Relaxed structures: NiCu6

In NiCu6, every Cu atom was replaced by Al or Ag. Each began in the structure of NiCu6, and the atoms and the lattice relaxed within its symmetry.

NiCu6 (Fmmm), unstable to distortion according to a learned potential, relaxed in HSE06 (doubtful: the cells may differ in a second way, such as a distortion that only some of them made, so their differences needn't come from the stated change):
{"group": "Fmmm", "cell": {"a": 2.691, "b": 4.18, "c": 29.341}, "sites": [["Cu", "8i", 0, 0, 0.1416], ["Cu", "8i", 0, 0, 0.2862], ["Cu", "8i", 0, 0, 0.4306], ["Ni", "4a", 0, 0, 0]]}

NiAg6 (I4/mmm), relaxed in PBEsol (doubtful: the cells may differ in a second way, such as a distortion that only some of them made, so their differences needn't come from the stated change):
{"group": "I4/mmm", "cell": {"a": 2.849, "c": 27.102}, "sites": [["Ag", "4e", 0, 0, 0.1371], ["Ag", "4e", 0, 0, 0.2877], ["Ag", "4e", 0, 0, 0.4379], ["Ni", "2a", 0, 0, 0]]}

NiAg6 (I4/mmm), relaxed in HSE06 (doubtful: the cells may differ in a second way, such as a distortion that only some of them made, so their differences needn't come from the stated change):
{"group": "I4/mmm", "cell": {"a": 2.903, "c": 27.598}, "sites": [["Ag", "4e", 0, 0, 0.1359], ["Ag", "4e", 0, 0, 0.2881], ["Ag", "4e", 0, 0, 0.4392], ["Ni", "2a", 0, 0, 0]]}
